Relaxed structures: Hg2ZnSe3

One point defect at a time was put into Hg2ZnSe3: Se vacancy (next to 3 Hg and 1 Zn); Hg vacancy (site 1 of 2). The perfect cell has 24 atoms. Its lattice was held, and the atoms relaxed.

Hg2ZnSe3 (P3m1), relaxed in r2SCAN (our DFT code):
{"group": "P3m1", "cell": {"a": 4.235, "c": 10.493}, "sites": [["Hg", "1a", 0, 0, 0.9873], ["Hg", "1c", "2/3", "1/3", 0.338], ["Se", "1a", 0, 0, 0.7343], ["Se", "1b", "1/3", "2/3", 0.4355], ["Se", "1c", "2/3", "1/3", 0.0865], ["Zn", "1b", "1/3", "2/3", 0.6684]]}

Hg2ZnSe3 (P3m1), relaxed in OFR2 (VASP):
{"group": "P3m1", "cell": {"a": 4.21, "c": 10.442}, "sites": [["Hg", "1a", 0, 0, 0.9867], ["Hg", "1b", "1/3", "2/3", 0.3381], ["Se", "1a", 0, 0, 0.7337], ["Se", "1b", "1/3", "2/3", 0.0866], ["Se", "1c", "2/3", "1/3", 0.4361], ["Zn", "1c", "2/3", "1/3", 0.6689]]}

Hg2ZnSe3 (P3m1), relaxed in LDA (CP2K):
{"group": "P3m1", "cell": {"a": 4.174, "c": 10.317}, "sites": [["Hg", "1a", 0, 0, 0.3382], ["Hg", "1b", "1/3", "2/3", 0.9875], ["Se", "1a", 0, 0, 0.0861], ["Se", "1b", "1/3", "2/3", 0.7339], ["Se", "1c", "2/3", "1/3", 0.435], ["Zn", "1c", "2/3", "1/3", 0.6693]]}

A neutral Se vacancy (next to 3 Hg and 1 Zn) in Hg2ZnSe3 (P3m1), 24-atom cell, relaxed in r2SCAN (our DFT code):
{"group": "P3m1", "cell": {"a": 8.47, "c": 10.493}, "sites": [["Hg", "1b", "1/3", "2/3", 0.9511], ["Hg", "1c", "2/3", "1/3", 0.6158], ["Hg", "3d", 0.1216, 0.2431, 0.6575], ["Hg", "3d", 0.3521, 0.1761, 0.0246], ["Se", "1b", "1/3", "2/3", 0.2507], ["Se", "1c", "2/3", "1/3", 0.907], ["Se", "3d", 0.02, 0.51, 0.5809], ["Se", "3d", 0.1574, 0.3149, 0.9161], ["Se", "3d", 0.3341, 0.167, 0.2798], ["Zn", "1a", 0, 0, 0.2903], ["Zn", "3d", 0.0241, 0.5121, 0.3477]]}

A neutral Se vacancy (next to 3 Hg and 1 Zn) in Hg2ZnSe3 (P3m1), 24-atom cell, relaxed in PBEsol (our DFT code):
{"group": "P3m1", "cell": {"a": 8.419, "c": 10.395}, "sites": [["Hg", "1b", "1/3", "2/3", 0.9757], ["Hg", "1c", "2/3", "1/3", 0.627], ["Hg", "3d", 0.1227, 0.2454, 0.6557], ["Hg", "3d", 0.3463, 0.1732, 0.0197], ["Se", "1b", "1/3", "2/3", 0.2521], ["Se", "1c", "2/3", "1/3", 0.9071], ["Se", "3d", 0.0195, 0.5097, 0.5807], ["Se", "3d", 0.1595, 0.319, 0.9146], ["Se", "3d", 0.3352, 0.1676, 0.2767], ["Zn", "1a", 0, 0, 0.2915], ["Zn", "3d", 0.0177, 0.5089, 0.3463]]}

A neutral Se vacancy (next to 3 Hg and 1 Zn) in Hg2ZnSe3 (P3m1), 24-atom cell, relaxed in OFR2 (VASP):
{"group": "P3m1", "cell": {"a": 8.419, "c": 10.442}, "sites": [["Hg", "1b", "1/3", "2/3", 0.9584], ["Hg", "1c", "2/3", "1/3", 0.6196], ["Hg", "3d", 0.1217, 0.2433, 0.656], ["Hg", "3d", 0.3509, 0.1755, 0.0241], ["Se", "1b", "1/3", "2/3", 0.2497], ["Se", "1c", "2/3", "1/3", 0.9054], ["Se", "3d", 0.0214, 0.5107, 0.5808], ["Se", "3d", 0.1574, 0.3148, 0.9152], ["Se", "3d", 0.3352, 0.1676, 0.28], ["Zn", "1a", 0, 0, 0.291], ["Zn", "3d", 0.0226, 0.5113, 0.3473]]}

A neutral Se vacancy (next to 3 Hg and 1 Zn) in Hg2ZnSe3 (P3m1), 24-atom cell, relaxed in LDA (CP2K):
{"group": "P3m1", "cell": {"a": 8.347, "c": 10.317}, "sites": [["Hg", "1b", "1/3", "2/3", 0.9871], ["Hg", "1c", "2/3", "1/3", 0.6355], ["Hg", "3d", 0.1219, 0.2437, 0.6531], ["Hg", "3d", 0.3417, 0.1708, 0.0174], ["Se", "1b", "1/3", "2/3", 0.2548], ["Se", "1c", "2/3", "1/3", 0.9083], ["Se", "3d", 0.0195, 0.5098, 0.5806], ["Se", "3d", 0.1611, 0.3222, 0.9119], ["Se", "3d", 0.3356, 0.1678, 0.2755], ["Zn", "1a", 0, 0, 0.2949], ["Zn", "3d", 0.0135, 0.5068, 0.346]]}

A neutral Hg vacancy (site 1 of 2) in Hg2ZnSe3 (P3m1), 24-atom cell, spin-polarized, relaxed in r2SCAN (our DFT code):
{"group": "P3m1", "cell": {"a": 8.47, "c": 10.493}, "sites": [["Hg", "1c", "2/3", "1/3", 0.6619], ["Hg", "3d", 0.1662, 0.3324, 0.6769], ["Hg", "3d", 0.3135, 0.1568, 0.9996], ["Se", "1a", 0, 0, 0.5699], ["Se", "1b", "1/3", "2/3", 0.2551], ["Se", "1c", "2/3", "1/3", 0.9141], ["Se", "3d", 0.0035, 0.5018, 0.5645], ["Se", "3d", 0.1834, 0.3669, 0.9236], ["Se", "3d", 0.3331, 0.1665, 0.2619], ["Zn", "1a", 0, 0, 0.3302], ["Zn", "3d", 0.0099, 0.505, 0.3259]]}

A neutral Hg vacancy (site 1 of 2) in Hg2ZnSe3 (P3m1), 24-atom cell, spin-polarized, relaxed in PBEsol (our DFT code):
{"group": "P3m1", "cell": {"a": 8.419, "c": 10.395}, "sites": [["Hg", "1b", "1/3", "2/3", 0.662], ["Hg", "3d", 0.3337, 0.1669, 0.6767], ["Hg", "3d", 0.51, 0.0199, 0.999], ["Se", "1a", 0, 0, 0.2511], ["Se", "1b", "1/3", "2/3", 0.9148], ["Se", "1c", "2/3", "1/3", 0.5714], ["Se", "3d", 0.1649, 0.3298, 0.5651], ["Se", "3d", 0.2974, 0.1487, 0.9246], ["Se", "3d", 0.5001, 0.0002, 0.2618], ["Zn", "1c", "2/3", "1/3", 0.3306], ["Zn", "3d", 0.1613, 0.3226, 0.3254]]}

A neutral Hg vacancy (site 1 of 2) in Hg2ZnSe3 (P3m1), 24-atom cell, spin-polarized, relaxed in OFR2 (VASP):
{"group": "P3m1", "cell": {"a": 8.419, "c": 10.442}, "sites": [["Hg", "1b", "1/3", "2/3", 0.6614], ["Hg", "3d", 0.3344, 0.1672, 0.6779], ["Hg", "3d", 0.5104, 0.0208, 0.9993], ["Se", "1a", 0, 0, 0.2521], ["Se", "1b", "1/3", "2/3", 0.9139], ["Se", "1c", "2/3", "1/3", 0.5696], ["Se", "3d", 0.1646, 0.3291, 0.5638], ["Se", "3d", 0.2953, 0.1476, 0.925], ["Se", "3d", 0.5, 0.0001, 0.2621], ["Zn", "1c", "2/3", "1/3", 0.3296], ["Zn", "3d", 0.1614, 0.3228, 0.3257]]}

A neutral Hg vacancy (site 1 of 2) in Hg2ZnSe3 (P3m1), 24-atom cell, spin-polarized, relaxed in LDA (CP2K) (doubtful):
{"group": "P3m1", "cell": {"a": 8.347, "c": 10.317}, "sites": [["Hg", "1b", "1/3", "2/3", 0.6615], ["Hg", "3d", 0.3329, 0.1665, 0.6773], ["Hg", "3d", 0.51, 0.0201, 0.9991], ["Se", "1a", 0, 0, 0.2483], ["Se", "1b", "1/3", "2/3", 0.9148], ["Se", "1c", "2/3", "1/3", 0.5723], ["Se", "3d", 0.1647, 0.3293, 0.5644], ["Se", "3d", 0.2936, 0.1468, 0.926], ["Se", "3d", 0.5002, 0.0004, 0.2619], ["Zn", "1c", "2/3", "1/3", 0.3314], ["Zn", "3d", 0.1612, 0.3224, 0.3245]]}
